Relaxed structures: SrNi2Ge2

Films of SrNi2Ge2 were cut with (100) or (101) faces. Each has the bulk's composition, and bare surfaces. Indices refer to the conventional cell of the ordered crystal (I4/mmm). The in-plane lattice was held at the bulk's, and all atoms relaxed.

The (100) surface of SrNi2Ge2 (I4/mmm), 12.4 Å film, relaxed in PBEsol (VASP):
30
Lattice="10.1628 0 0 0 4.1318 0 0 0 23.3296" pbc="T T F"
Ge 1.565 2.066 6.354
Sr 5.081 2.066 6.404
Ge 8.598 2.066 6.354
Ni 2.487 0 6.785
Ni 7.676 0 6.785
Sr 0 0 8.423
Ni 2.601 2.066 8.488
Ni 7.562 2.066 8.488
Ge 3.756 0 8.675
Ge 6.407 0 8.675
Ge 1.439 2.066 10.546
Ge 8.724 2.066 10.546
Ni 2.563 0 10.689
Ni 7.6 0 10.689
Sr 5.081 2.066 10.738
Sr 0 0 12.591
Ni 2.519 2.066 12.641
Ni 7.644 2.066 12.641
Ge 3.642 0 12.784
Ge 6.521 0 12.784
Ge 1.326 2.066 14.654
Ge 8.837 2.066 14.654
Ni 2.48 0 14.841
Ni 7.682 0 14.841
Sr 5.081 2.066 14.907
Ni 2.595 2.066 16.545
Ni 7.568 2.066 16.545
Sr 0 0 16.926
Ge 3.517 0 16.976
Ge 6.646 0 16.976
